Relaxed structures: Ca2Rh3As

Biaxial strain was applied to Ca2Rh3As in the (0001) plane. Positive strain is tensile. Indices refer to the conventional cell of the ordered crystal (R-3m). The atoms and the rest of the lattice relaxed, so that the only stress is the imposed one.

Ca2Rh3As (R-3m), relaxed in mBEEF (VASP):
{"group": "R-3m", "cell": {"a": 5.526, "c": 11.902}, "sites": [["As", "3a", 0, 0, 0], ["Ca", "6c", 0, 0, 0.3738], ["Rh", "9d", 0, 0.5, 0.5]]}

Ca2Rh3As (R-3m), relaxed in HSE12s (our DFT code):
{"group": "R-3m", "cell": {"a": 5.54, "c": 11.729}, "sites": [["As", "3a", 0, 0, 0], ["Ca", "6c", 0, 0, 0.3713], ["Rh", "9d", 0, 0.5, 0.5]]}

Ca2Rh3As (R-3m), -1% biaxial strain in the (0001) plane, relaxed in r2SCAN (our DFT code):
{"group": "R-3m", "cell": {"a": 5.468, "c": 12.015}, "sites": [["As", "3a", 0, 0, 0], ["Ca", "6c", 0, 0, 0.3731], ["Rh", "9d", 0, 0.5, 0.5]]}

Ca2Rh3As (R-3m), -1% biaxial strain in the (0001) plane, relaxed in PBEsol (our DFT code):
{"group": "R-3m", "cell": {"a": 5.43, "c": 11.937}, "sites": [["As", "3a", 0, 0, 0], ["Ca", "6c", 0, 0, 0.3738], ["Rh", "9d", 0, 0.5, 0.5]]}

Ca2Rh3As (R-3m), -1% biaxial strain in the (0001) plane, relaxed in mBEEF (VASP):
{"group": "R-3m", "cell": {"a": 5.471, "c": 11.992}, "sites": [["As", "3a", 0, 0, 0], ["Ca", "6c", 0, 0, 0.3742], ["Rh", "9d", 0, 0.5, 0.5]]}

Ca2Rh3As (R-3m), -1% biaxial strain in the (0001) plane, relaxed in HSE06 (our DFT code):
{"group": "R-3m", "cell": {"a": 5.486, "c": 11.878}, "sites": [["As", "3a", 0, 0, 0], ["Ca", "6c", 0, 0, 0.3725], ["Rh", "9d", 0, 0.5, 0.5]]}

Ca2Rh3As (R-3m), -1% biaxial strain in the (0001) plane, relaxed in HSE12s (our DFT code):
{"group": "R-3m", "cell": {"a": 5.484, "c": 11.819}, "sites": [["As", "3a", 0, 0, 0], ["Ca", "6c", 0, 0, 0.372], ["Rh", "9d", 0, 0.5, 0.5]]}

Ca2Rh3As (R-3m), -0.5% biaxial strain in the (0001) plane, relaxed in r2SCAN (our DFT code):
{"group": "R-3m", "cell": {"a": 5.496, "c": 11.968}, "sites": [["As", "3a", 0, 0, 0], ["Ca", "6c", 0, 0, 0.3728], ["Rh", "9d", 0, 0.5, 0.5]]}

Ca2Rh3As (R-3m), -0.5% biaxial strain in the (0001) plane, relaxed in PBEsol (our DFT code):
{"group": "R-3m", "cell": {"a": 5.457, "c": 11.89}, "sites": [["As", "3a", 0, 0, 0], ["Ca", "6c", 0, 0, 0.3735], ["Rh", "9d", 0, 0.5, 0.5]]}

Ca2Rh3As (R-3m), -0.5% biaxial strain in the (0001) plane, relaxed in mBEEF (VASP):
{"group": "R-3m", "cell": {"a": 5.499, "c": 11.947}, "sites": [["As", "3a", 0, 0, 0], ["Ca", "6c", 0, 0, 0.374], ["Rh", "9d", 0, 0.5, 0.5]]}

Ca2Rh3As (R-3m), -0.5% biaxial strain in the (0001) plane, relaxed in HSE06 (our DFT code):
{"group": "R-3m", "cell": {"a": 5.514, "c": 11.834}, "sites": [["As", "3a", 0, 0, 0], ["Ca", "6c", 0, 0, 0.3721], ["Rh", "9d", 0, 0.5, 0.5]]}

Ca2Rh3As (R-3m), -0.5% biaxial strain in the (0001) plane, relaxed in HSE12s (our DFT code):
{"group": "R-3m", "cell": {"a": 5.512, "c": 11.774}, "sites": [["As", "3a", 0, 0, 0], ["Ca", "6c", 0, 0, 0.3717], ["Rh", "9d", 0, 0.5, 0.5]]}

Ca2Rh3As (R-3m), +0.5% biaxial strain in the (0001) plane, relaxed in r2SCAN (our DFT code):
{"group": "R-3m", "cell": {"a": 5.551, "c": 11.876}, "sites": [["As", "3a", 0, 0, 0], ["Ca", "6c", 0, 0, 0.3722], ["Rh", "9d", 0, 0.5, 0.5]]}

Ca2Rh3As (R-3m), +0.5% biaxial strain in the (0001) plane, relaxed in PBEsol (our DFT code):
{"group": "R-3m", "cell": {"a": 5.512, "c": 11.798}, "sites": [["As", "3a", 0, 0, 0], ["Ca", "6c", 0, 0, 0.373], ["Rh", "9d", 0, 0.5, 0.5]]}

Ca2Rh3As (R-3m), +0.5% biaxial strain in the (0001) plane, relaxed in mBEEF (VASP):
{"group": "R-3m", "cell": {"a": 5.554, "c": 11.857}, "sites": [["As", "3a", 0, 0, 0], ["Ca", "6c", 0, 0, 0.3736], ["Rh", "9d", 0, 0.5, 0.5]]}

Ca2Rh3As (R-3m), +0.5% biaxial strain in the (0001) plane, relaxed in HSE06 (our DFT code):
{"group": "R-3m", "cell": {"a": 5.569, "c": 11.745}, "sites": [["As", "3a", 0, 0, 0], ["Ca", "6c", 0, 0, 0.3715], ["Rh", "9d", 0, 0.5, 0.5]]}

Ca2Rh3As (R-3m), +0.5% biaxial strain in the (0001) plane, relaxed in HSE12s (our DFT code):
{"group": "R-3m", "cell": {"a": 5.567, "c": 11.683}, "sites": [["As", "3a", 0, 0, 0], ["Ca", "6c", 0, 0, 0.3709], ["Rh", "9d", 0, 0.5, 0.5]]}

Ca2Rh3As (R-3m), +1% biaxial strain in the (0001) plane, relaxed in r2SCAN (our DFT code):
{"group": "R-3m", "cell": {"a": 5.579, "c": 11.83}, "sites": [["As", "3a", 0, 0, 0], ["Ca", "6c", 0, 0, 0.3719], ["Rh", "9d", 0, 0.5, 0.5]]}

Ca2Rh3As (R-3m), +1% biaxial strain in the (0001) plane, relaxed in PBEsol (our DFT code):
{"group": "R-3m", "cell": {"a": 5.539, "c": 11.753}, "sites": [["As", "3a", 0, 0, 0], ["Ca", "6c", 0, 0, 0.3727], ["Rh", "9d", 0, 0.5, 0.5]]}

Ca2Rh3As (R-3m), +1% biaxial strain in the (0001) plane, relaxed in mBEEF (VASP):
{"group": "R-3m", "cell": {"a": 5.581, "c": 11.813}, "sites": [["As", "3a", 0, 0, 0], ["Ca", "6c", 0, 0, 0.3733], ["Rh", "9d", 0, 0.5, 0.5]]}

Ca2Rh3As (R-3m), +1% biaxial strain in the (0001) plane, relaxed in HSE06 (our DFT code):
{"group": "R-3m", "cell": {"a": 5.597, "c": 11.699}, "sites": [["As", "3a", 0, 0, 0], ["Ca", "6c", 0, 0, 0.3711], ["Rh", "9d", 0, 0.5, 0.5]]}

Ca2Rh3As (R-3m), +1% biaxial strain in the (0001) plane, relaxed in HSE12s (our DFT code):
{"group": "R-3m", "cell": {"a": 5.595, "c": 11.637}, "sites": [["As", "3a", 0, 0, 0], ["Ca", "6c", 0, 0, 0.3706], ["Rh", "9d", 0, 0.5, 0.5]]}

Ca2Rh3As (R-3m), +1% biaxial strain in the (0001) plane, other dimensions held, relaxed in r2SCAN (our DFT code):
{"group": "R-3m", "cell": {"a": 5.579, "c": 11.922}, "sites": [["As", "3a", 0, 0, 0], ["Ca", "6c", 0, 0, 0.372], ["Rh", "9d", 0, 0.5, 0.5]]}

Ca2Rh3As (R-3m), +1% biaxial strain in the (0001) plane, other dimensions held, relaxed in PBEsol (our DFT code):
{"group": "R-3m", "cell": {"a": 5.539, "c": 11.844}, "sites": [["As", "3a", 0, 0, 0], ["Ca", "6c", 0, 0, 0.3727], ["Rh", "9d", 0, 0.5, 0.5]]}

Ca2Rh3As (R-3m), +1% biaxial strain in the (0001) plane, other dimensions held, relaxed in mBEEF (VASP):
{"group": "R-3m", "cell": {"a": 5.581, "c": 11.903}, "sites": [["As", "3a", 0, 0, 0], ["Ca", "6c", 0, 0, 0.3733], ["Rh", "9d", 0, 0.5, 0.5]]}

Ca2Rh3As (R-3m), +1% biaxial strain in the (0001) plane, other dimensions held, relaxed in HSE06 (our DFT code):
{"group": "R-3m", "cell": {"a": 5.597, "c": 11.79}, "sites": [["As", "3a", 0, 0, 0], ["Ca", "6c", 0, 0, 0.3712], ["Rh", "9d", 0, 0.5, 0.5]]}

Ca2Rh3As (R-3m), +1% biaxial strain in the (0001) plane, other dimensions held, relaxed in HSE12s (our DFT code):
{"group": "R-3m", "cell": {"a": 5.595, "c": 11.729}, "sites": [["As", "3a", 0, 0, 0], ["Ca", "6c", 0, 0, 0.3706], ["Rh", "9d", 0, 0.5, 0.5]]}
